Relaxed structures: Sc4InN5

The amount of O in Sc4InN5 was varied, by putting it in place of one N atom (site 2 of 3) in cells of 30 and 10 atoms. In each cell the atoms and the lattice relaxed.

O substituting for N (site 2 of 3) in Sc4InN5 (R-3m), 6.67% O, relaxed in r2SCAN (VASP):
{"group": "C2/m", "cell": {"a": 5.568, "b": 9.644, "c": 13.179, "beta": 98.1}, "sites": [["In", "2a", 0, 0, 0], ["In", "4g", 0, 0.3335, 0], ["N", "4h", 0, 0.1667, 0.5], ["N", "4i", 0.1012, 0, 0.3025], ["N", "4i", 0.2019, 0.5, 0.1055], ["N", "8j", 0.1007, 0.3335, 0.3025], ["N", "8j", 0.2018, 0.1667, 0.1054], ["O", "2d", 0, 0.5, 0.5], ["Sc", "4i", 0.0992, 0.5, 0.7973], ["Sc", "4i", 0.1938, 0, 0.6006], ["Sc", "8j", 0.0996, 0.1667, 0.7988], ["Sc", "8j", 0.2034, 0.3301, 0.6006]]}

O substituting for N (site 2 of 3) in Sc4InN5 (R-3m), 6.67% O, relaxed in PBEsol (Quantum ESPRESSO):
{"group": "C2/m", "cell": {"a": 5.522, "b": 9.564, "c": 13.058, "beta": 98.11}, "sites": [["In", "2a", 0, 0, 0], ["In", "4g", 0, 0.3335, 0], ["N", "4h", 0, 0.1667, 0.5], ["N", "4i", 0.1013, 0, 0.3028], ["N", "4i", 0.2022, 0.5, 0.1063], ["N", "8j", 0.1008, 0.3335, 0.3027], ["N", "8j", 0.2021, 0.1667, 0.1063], ["O", "2d", 0, 0.5, 0.5], ["Sc", "4i", 0.0991, 0.5, 0.797], ["Sc", "4i", 0.1942, 0, 0.6004], ["Sc", "8j", 0.0995, 0.1667, 0.7984], ["Sc", "8j", 0.2031, 0.3303, 0.6004]]}

O substituting for N (site 2 of 3) in Sc4InN5 (R-3m), 20% O, relaxed in r2SCAN (VASP):
10
Lattice="-3.2107 0 0 1.6053 -2.7805 0 1.6053 0.9268 13.0382" pbc="T T T"
In 0 0 0
N 0 -1.854 1.379
Sc -1.605 -0.927 2.634
N 0 0 3.977
Sc 0 -1.854 5.175
O 1.605 -0.927 6.519
Sc 0 0 7.864
N 0 -1.854 9.061
Sc 1.605 -0.927 10.404
N 0 0 11.659

O substituting for N (site 2 of 3) in Sc4InN5 (R-3m), 20% O, relaxed in PBEsol (Quantum ESPRESSO):
10
Lattice="-3.1837 0 0 1.5919 -2.7572 0 1.5919 0.9191 12.9207" pbc="T T T"
In 0 0 0
N 0 -1.838 1.379
Sc -1.592 -0.919 2.616
N 0 0 3.944
Sc 0 -1.838 5.133
O 1.592 -0.919 6.46
Sc 0 0 7.788
N 0 -1.838 8.977
Sc 1.592 -0.919 10.305
N 0 0 11.541
